Orthorhombic TiNbRu4RhAl3 from first principles

This crystal was derived from Ti2Ru4IrAl3 (Amm2; itself made from RuAl by substitution) by replacing 50% of the Ti by Nb in an ordered pattern, then replacing Ir by Rh.

How was it computed?
The geometry is from PBEsol (VASP, 450 eV cutoff) under symmetry constraints. Values from the machine-learned potential PET-OMat-S follow a separate relaxation.

Computing times, on virtual CPUs of a shared server
Method | k-points | One run
PBEsol (VASP) | 10×7×7 | 2.6 min on 4 CPUs
PET-OMat-S | n/a | under 1 s on 1 CPU
One run is the wall time to compute the 10-atom cell from scratch, at fixed geometry with those k-points, plus any analysis of its bands, orbitals and charges, which differs between methods.

The density of states is a broadened average over interpolated bands, and can be 20% or more from the value at the Fermi level itself.

What does the calculation predict?
Property | PBEsol | PET-OMat-S
Formation energy (eV/atom) | −0.683 | −0.686
Volume per atom (Å³) | 13.93 | 14.39
Bulk modulus (GPa) | n/a | 203
Density of states at E_F (states/eV per atom) | 0.40 | n/a

It has no band gap in PBEsol.

What is known of its stability?
At 0 K, PET-OMat-S finds no imaginary vibration in a supercell of 80 atoms.

Where are the atoms?
Orthorhombic, Amm2 (No. 38), with a = 3.071 Å, b = 4.282 Å, c = 21.182 Å
Al 2a (0, 0, 0.9962), 2a (0, 0, 0.4018), 2a (0, 0, 0.8038)
Nb 2a (0, 0, 0.2058)
Ti 2a (0, 0, 0.5930)
Ru 2b (1/2, 0, 0.9001), 2b (1/2, 0, 0.3012), 2b (1/2, 0, 0.6975), 2b (1/2, 0, 0.5010)
Rh 2b (1/2, 0, 0.0994)